Computed properties of InGaSSe2 (R3m)

The starting structure is that of In2Se3 (C2/m), with 1/2 of the In replaced by Ga and 1/3 of the Se replaced by S in one ordered arrangement.

Method
Structure relaxed by r2SCAN+D3(BJ) in the program VASP. Also run on that structure: the hybrid HSE06+D3(BJ) (VASP). Relaxed separately: rev-vdW-DF2 (VASP).

Computing times, on virtual CPUs of a shared Intel Xeon server
Method | k-points | One run
r2SCAN+D3(BJ) (VASP) | 7×7×7 | 1.9 min on 1 CPU
rev-vdW-DF2 (VASP) | 7×7×7 | 63 s on 1 CPU
r2SCAN+rVV10 (VASP) | 7×7×7 | 2.7 min on 1 CPU
HSE06+D3(BJ) (VASP) | 4×4×4 | 3.3 min on 8 CPUs
HSEsol (VASP) | 4×4×4 | 2.8 min on 8 CPUs
One run is the wall time to compute the 5-atom cell from scratch, at fixed geometry with those k-points, plus any analysis of its bands, orbitals and charges, which differs between methods.

The formation energy's elemental references include the S8 molecule.

Structure
The crystal is trigonal (R3m). Its primitive cell in fractional coordinates:
a, b, c = 3.875, 3.875, 9.648 Å; α, β, γ = 101.58°, 101.58°, 60°
S 0.1267 0.1267 0.9801
Ga 0.2054 0.2054 0.2161
Se 0.5761 0.5761 0.3282
Se 0.3544 0.3544 0.6632
In 0.7374 0.7374 0.8123

In has 3 S at 2.74 and 3 Se at 2.64 Å; Ga has 1 S at 2.21 and 3 Se at 2.47 Å.

Stability
At 0 K, vdW-DF2 in the program VASP finds no imaginary vibration at the zone centre.

Properties
Property | r2SCAN+D3(BJ) | HSE06+D3(BJ) | rev-vdW-DF2
Band gap (eV) | 0.98 | 1.44 | 0.40
Formation energy (eV/atom) | −0.748 | n/a | −0.593
Volume per atom (Å³) | 24.41 | n/a | 24.84
Harmonic-mean electron mass (m_e) | 0.147 | n/a | 0.097
Harmonic-mean hole mass (m_e) | 0.55 | n/a | 0.52

In r2SCAN+D3(BJ) the gap is nearly direct; the valence edge is mainly Se p. VdW-DF2 in the program VASP disagrees on the volume per atom, giving 27.90 Å³.